Crystal record: Fe2GaSb (P21)

The starting structure is that of CoSi (P2_13), with Si replaced by equal parts of Ga and Sb and Co replaced by Fe in one ordered arrangement.

Method
Structure relaxed by PBE in the program Quantum ESPRESSO. Also run on that structure: PBEsol (VASP). Relaxed separately: the machine-learned potential SevenNet-0.

Computing times, on virtual CPUs of a shared server
Method | k-points | One run
PBE (Quantum ESPRESSO) | 8×8×8 | 9.9 min on 16 CPUs
PBEsol (VASP) | 8×8×8 | not given
SevenNet-0 | n/a | under 1 s on 1 CPU
One run is the wall time to compute the 8-atom cell from scratch, at fixed geometry with those k-points, plus any analysis of its bands, orbitals and charges, which differs between methods.

The density of states is a broadened average over interpolated bands, and can be 20% or more from the value at the Fermi level itself. The spins were started parallel, and another order may lie lower.

Properties
Property | PBE | SevenNet-0 | PBEsol
Formation energy (eV/atom) | 0.113 | −0.007 | n/a
Spin moment per atom (μB) | 0.67 | n/a | 0.61
Volume per atom (Å³) | 14.65 | 14.53 | n/a
Bulk modulus (GPa) | n/a | 125 | n/a
Density of states at E_F (states/eV per atom) | 0.97 | n/a | 0.95

It has no band gap in PBE, and the states at the Fermi level are mainly Fe d.

Stability
At 0 K, SevenNet-0 finds no imaginary vibration in a supercell of 64 atoms. In PBE it is unstable against its elements.

Structure
The crystal is monoclinic, P21 (No. 4), with a = 4.862 Å, b = 4.927 Å, c = 4.893 Å, β = 90.5°. Its sites are Fe 2a (0.635, 0.133, 0.399), 2a (0.146, 0.362, 0.128); Ga 2a (0.146, 0.159, 0.587); Sb 2a (0.327, 0.847, 0.094).